Orthorhombic Pb2PF from first principles

Pb2PF was derived from Pb2NCl (Pma2; itself made from PbO by substitution) by replacing Cl by Br, then replacing Br by F, then replacing N by P.

How was it computed?
Our DFT code relaxed the cell in rVV10, with our DFT code's soft PAW datasets, plane waves to 420 eV, Gaussian smearing of 0.1 eV.

Computing times, on virtual CPUs of a shared Intel Xeon (Granite Rapids) server
Method | k-points | One run
rVV10 (our DFT code) | 7×7×6 | 2.6 min on 1 CPU
One run is the wall time to compute the 8-atom cell from scratch, at fixed geometry with those k-points, plus any analysis of its bands, orbitals and charges, which differs between methods.

A machine-learned potential finds that this structure, once disturbed, distorts and gains at least 45 meV per atom. The density of states is a broadened average over interpolated bands, and can be 20% or more from the value at the Fermi level itself. The formation energy's elemental references include orthorhombic P. The geometry comes from the rVV10 functional, which tends to make lattice constants too large, by up to about 3%.

Where are the atoms?
The crystal is orthorhombic (Pma2). Its primitive cell in extended XYZ format, in Å:
8
Lattice="5.4151 0 0 0 5.5083 0 0 0 6.7706" pbc="T T T"
P 4.061 4.12 5.674
P 1.354 1.388 5.674
F 1.354 4.413 1.61
F 4.061 1.095 1.61
Pb 1.354 4.13 4.706
Pb 4.061 4.128 1.551
Pb 1.354 1.38 1.551
Pb 4.061 1.378 4.706

What does the calculation predict?
Property | rVV10
Formation energy (eV/atom) | −0.728
Volume per atom (Å³) | 25.24
Density of states at E_F (states/eV per atom) | 0.27

It has no band gap in rVV10, and the states at the Fermi level are mainly Pb p and P p. Local-orbital LDA in the program SIESTA disagrees on the volume per atom, giving 22.55 Å³.